PdAu3Al (C2/m)

The starting structure is a calculated one from the Alexandria database (agm005874311).

How was it computed?
Structure relaxed by r2SCAN in our DFT code. Relaxed separately: PBEsol (our DFT code) and the machine-learned potential SevenNet-0.

Computing times, on virtual CPUs of a shared AMD EPYC server
Method | k-points | One run
r2SCAN (our DFT code) | 11×11×4 | 1.9 min on 2 CPUs
r2SCAN (VASP) | 11×11×4 | not given
PBEsol (our DFT code) | 11×11×4 | 2 min on 1 CPU
r2SCAN+D3(BJ)-ATM (our DFT code) | 11×11×4 | 1.8 min on 4 CPUs
HSE06 (our DFT code) | 10×10×4 | 2.3 min on 12 CPUs
HISS (our DFT code) | 10×10×4 | 71 s on 12 CPUs
SevenNet-0 | n/a | under 1 s on 1 CPU
One run is the wall time to compute the 10-atom cell from scratch, at fixed geometry with those k-points, plus any analysis of its bands, orbitals and charges, which differs between methods.

The density of states is a broadened average over interpolated bands, and can be 20% or more from the value at the Fermi level itself.

Where are the atoms?
data_PdAu3Al
_symmetry_space_group_name_H-M 'C2/m'
_symmetry_Int_Tables_number 12
_cell_length_a 12.039
_cell_length_b 2.938
_cell_length_c 9.367
_cell_angle_alpha 90
_cell_angle_beta 98.49
_cell_angle_gamma 90
loop_
_atom_site_label
_atom_site_fract_x
_atom_site_fract_y
_atom_site_fract_z
Al1 0.437 0 0.3188
Pd1 0.0413 0 0.162
Au1 0.1165 0 0.4601
Au2 0.2546 0 0.7324
Au3 0.3504 0 0.0404

What does the calculation predict?
Property | Method and value
Formation energy (eV/atom) | r2SCAN gives −0.326, PBEsol gives −0.333, SevenNet-0 gives −0.335
Volume per atom (Å³) | r2SCAN gives 16.39, PBEsol gives 15.99, SevenNet-0 gives 16.96
Bulk modulus (GPa) | PBEsol gives 161, SevenNet-0 gives 125
Density of states at E_F (states/eV per atom) | r2SCAN gives 0.27, PBEsol gives 0.29
Shear modulus (GPa) | PBEsol gives 35, SevenNet-0 gives 13
Debye temperature from elasticity (K) | PBEsol gives 203, SevenNet-0 gives 124
Highest phonon at Γ (cm⁻¹) | PBEsol gives 304, SevenNet-0 gives 278

It has no band gap in r2SCAN. It has none in HSE06 or HISS either.

What is known of its stability?
At 0 K, PBEsol finds no imaginary vibration at the zone centre.